Relaxed structures: CaCu2SiSe4

In CaCu2SiSe4, every Ca atom was replaced by Mg, Co, Sr or Cd. Each began in the structure of CaCu2SiSe4, and the atoms and the lattice relaxed within its symmetry.

CaCu2SiSe4 (I-42m), relaxed in LDA (GPAW):
{"group": "I-42m", "cell": {"a": 6.044, "c": 9.61}, "sites": [["Ca", "2a", 0, 0, 0], ["Cu", "4d", 0, 0.5, 0.25], ["Se", "8i", 0.2126, 0.2126, 0.6418], ["Si", "2b", 0, 0, 0.5]]}

CaCu2SiSe4 (I-42m), relaxed in BEEF-vdW (VASP):
{"group": "I-42m", "cell": {"a": 6.224, "c": 10.031}, "sites": [["Ca", "2a", 0, 0, 0], ["Cu", "4d", 0, 0.5, 0.25], ["Se", "8i", 0.2106, 0.2106, 0.6372], ["Si", "2b", 0, 0, 0.5]]}

CaCu2SiSe4 (I-42m), relaxed in r2SCAN+rVV10 (our DFT code):
{"group": "I-42m", "cell": {"a": 6.188, "c": 9.449}, "sites": [["Ca", "2a", 0, 0, 0], ["Cu", "4d", 0, 0.5, 0.25], ["Se", "8i", 0.21, 0.21, 0.6415], ["Si", "2b", 0, 0, 0.5]]}

CaCu2SiSe4 (I-42m), relaxed in HISS (our DFT code):
{"group": "I-42m", "cell": {"a": 6.162, "c": 9.824}, "sites": [["Ca", "2a", 0, 0, 0], ["Cu", "4d", 0, 0.5, 0.25], ["Se", "8i", 0.2086, 0.2086, 0.6367], ["Si", "2b", 0, 0, 0.5]]}

MgCu2SiSe4 (I-42m), relaxed in PBEsol (our DFT code):
{"group": "I-42m", "cell": {"a": 5.667, "c": 10.746}, "sites": [["Cu", "4d", 0, 0.5, 0.25], ["Mg", "2a", 0, 0, 0], ["Se", "8i", 0.2284, 0.2284, 0.6305], ["Si", "2b", 0, 0, 0.5]]}

MgCu2SiSe4 (I-42m), relaxed in r2SCAN+rVV10 (our DFT code):
{"group": "I-42m", "cell": {"a": 5.663, "c": 10.805}, "sites": [["Cu", "4d", 0, 0.5, 0.25], ["Mg", "2a", 0, 0, 0], ["Se", "8i", 0.2284, 0.2284, 0.6286], ["Si", "2b", 0, 0, 0.5]]}

CoCu2SiSe4 (I-42m), spin-polarized, not the ground state, relaxed in PBEsol (our DFT code):
{"group": "I-42m", "cell": {"a": 5.431, "c": 10.846}, "sites": [["Co", "2a", 0, 0, 0], ["Cu", "4d", 0, 0.5, 0.25], ["Se", "8i", 0.2487, 0.2487, 0.6233], ["Si", "2b", 0, 0, 0.5]]}

CoCu2SiSe4 (I-42m), spin-polarized, not the ground state, relaxed in BEEF-vdW (VASP):
{"group": "I-42m", "cell": {"a": 5.567, "c": 11.224}, "sites": [["Co", "2a", 0, 0, 0], ["Cu", "4d", 0, 0.5, 0.25], ["Se", "8i", 0.2422, 0.2422, 0.6219], ["Si", "2b", 0, 0, 0.5]]}

CoCu2SiSe4 (I-42m), spin-polarized, not the ground state, relaxed in r2SCAN+rVV10 (our DFT code):
{"group": "I-42m", "cell": {"a": 5.473, "c": 10.942}, "sites": [["Co", "2a", 0, 0, 0], ["Cu", "4d", 0, 0.5, 0.25], ["Se", "8i", 0.2417, 0.2417, 0.624], ["Si", "2b", 0, 0, 0.5]]}

CoCu2SiSe4 (I-42m), spin-polarized, not the ground state, relaxed in HISS (our DFT code):
{"group": "I-42m", "cell": {"a": 5.525, "c": 11.106}, "sites": [["Co", "2a", 0, 0, 0], ["Cu", "4d", 0, 0.5, 0.25], ["Se", "8i", 0.2351, 0.2351, 0.6222], ["Si", "2b", 0, 0, 0.5]]}

CoCu2SiSe4 (I-42m), spin-polarized, not the ground state, relaxed in HSE06 (our DFT code):
{"group": "I-42m", "cell": {"a": 5.537, "c": 11.13}, "sites": [["Co", "2a", 0, 0, 0], ["Cu", "4d", 0, 0.5, 0.25], ["Se", "8i", 0.2366, 0.2366, 0.6226], ["Si", "2b", 0, 0, 0.5]]}

SrCu2SiSe4 (I-42m), relaxed in PBEsol (our DFT code):
{"group": "I-42m", "cell": {"a": 6.507, "c": 8.395}, "sites": [["Cu", "4d", 0, 0.5, 0.25], ["Se", "8i", 0.2001, 0.2001, 0.6599], ["Si", "2b", 0, 0, 0.5], ["Sr", "2a", 0, 0, 0]]}

SrCu2SiSe4 (I-42m), relaxed in BEEF-vdW (VASP):
{"group": "I-42m", "cell": {"a": 6.676, "c": 8.64}, "sites": [["Cu", "4d", 0, 0.5, 0.25], ["Se", "8i", 0.1979, 0.1979, 0.6555], ["Si", "2b", 0, 0, 0.5], ["Sr", "2a", 0, 0, 0]]}

SrCu2SiSe4 (I-42m), relaxed in r2SCAN+rVV10 (our DFT code):
{"group": "I-42m", "cell": {"a": 6.567, "c": 8.333}, "sites": [["Cu", "4d", 0, 0.5, 0.25], ["Se", "8i", 0.1988, 0.1988, 0.6587], ["Si", "2b", 0, 0, 0.5], ["Sr", "2a", 0, 0, 0]]}

SrCu2SiSe4 (I-42m), relaxed in HISS (our DFT code):
{"group": "I-42m", "cell": {"a": 6.581, "c": 8.53}, "sites": [["Cu", "4d", 0, 0.5, 0.25], ["Se", "8i", 0.1969, 0.1969, 0.6541], ["Si", "2b", 0, 0, 0.5], ["Sr", "2a", 0, 0, 0]]}

SrCu2SiSe4 (I-42m), relaxed in HSE06 (our DFT code):
{"group": "I-42m", "cell": {"a": 6.598, "c": 8.535}, "sites": [["Cu", "4d", 0, 0.5, 0.25], ["Se", "8i", 0.1974, 0.1974, 0.6554], ["Si", "2b", 0, 0, 0.5], ["Sr", "2a", 0, 0, 0]]}

CdCu2SiSe4 (I-42m), relaxed in LDA (GPAW):
{"group": "I-42m", "cell": {"a": 5.623, "c": 10.77}, "sites": [["Cd", "2a", 0, 0, 0], ["Cu", "4d", 0, 0.5, 0.25], ["Se", "8i", 0.2263, 0.2263, 0.6331], ["Si", "2b", 0, 0, 0.5]]}

CdCu2SiSe4 (I-42m), relaxed in BEEF-vdW (VASP):
{"group": "I-42m", "cell": {"a": 5.843, "c": 11.109}, "sites": [["Cd", "2a", 0, 0, 0], ["Cu", "4d", 0, 0.5, 0.25], ["Se", "8i", 0.2214, 0.2214, 0.6305], ["Si", "2b", 0, 0, 0.5]]}

CdCu2SiSe4 (I-42m), relaxed in r2SCAN+rVV10 (our DFT code):
{"group": "I-42m", "cell": {"a": 5.713, "c": 10.824}, "sites": [["Cd", "2a", 0, 0, 0], ["Cu", "4d", 0, 0.5, 0.25], ["Se", "8i", 0.2233, 0.2233, 0.6317], ["Si", "2b", 0, 0, 0.5]]}

CdCu2SiSe4 (I-42m), relaxed in HISS (our DFT code):
{"group": "I-42m", "cell": {"a": 5.721, "c": 10.976}, "sites": [["Cd", "2a", 0, 0, 0], ["Cu", "4d", 0, 0.5, 0.25], ["Se", "8i", 0.2219, 0.2219, 0.628], ["Si", "2b", 0, 0, 0.5]]}

SrCu2SiSe4 (I-42m), held on the lattice of CaCu2SiSe4, relaxed in r2SCAN (our DFT code):
{"group": "I-42m", "cell": {"a": 6.155, "c": 9.751}, "sites": [["Cu", "4d", 0, 0.5, 0.25], ["Se", "8i", 0.2029, 0.2029, 0.6455], ["Si", "2b", 0, 0, 0.5], ["Sr", "2a", 0, 0, 0]]}

SrCu2SiSe4 (I-42m), held on the lattice of CaCu2SiSe4, relaxed in PBEsol (our DFT code):
{"group": "I-42m", "cell": {"a": 6.102, "c": 9.691}, "sites": [["Cu", "4d", 0, 0.5, 0.25], ["Se", "8i", 0.2042, 0.2042, 0.6475], ["Si", "2b", 0, 0, 0.5], ["Sr", "2a", 0, 0, 0]]}

SrCu2SiSe4 (I-42m), held on the lattice of CaCu2SiSe4, relaxed in BEEF-vdW (VASP):
{"group": "I-42m", "cell": {"a": 6.224, "c": 10.031}, "sites": [["Cu", "4d", 0, 0.5, 0.25], ["Se", "8i", 0.2031, 0.2031, 0.643], ["Si", "2b", 0, 0, 0.5], ["Sr", "2a", 0, 0, 0]]}

SrCu2SiSe4 (I-42m), held on the lattice of CaCu2SiSe4, relaxed in r2SCAN+rVV10 (our DFT code):
{"group": "I-42m", "cell": {"a": 6.189, "c": 9.445}, "sites": [["Cu", "4d", 0, 0.5, 0.25], ["Se", "8i", 0.2027, 0.2027, 0.6478], ["Si", "2b", 0, 0, 0.5], ["Sr", "2a", 0, 0, 0]]}

SrCu2SiSe4 (I-42m), held on the lattice of CaCu2SiSe4, relaxed in HISS (our DFT code):
{"group": "I-42m", "cell": {"a": 6.162, "c": 9.824}, "sites": [["Cu", "4d", 0, 0.5, 0.25], ["Se", "8i", 0.2019, 0.2019, 0.6422], ["Si", "2b", 0, 0, 0.5], ["Sr", "2a", 0, 0, 0]]}

SrCu2SiSe4 (I-42m), held on the lattice of CaCu2SiSe4, relaxed in HSE06 (our DFT code):
{"group": "I-42m", "cell": {"a": 6.171, "c": 9.874}, "sites": [["Cu", "4d", 0, 0.5, 0.25], ["Se", "8i", 0.2025, 0.2025, 0.643], ["Si", "2b", 0, 0, 0.5], ["Sr", "2a", 0, 0, 0]]}
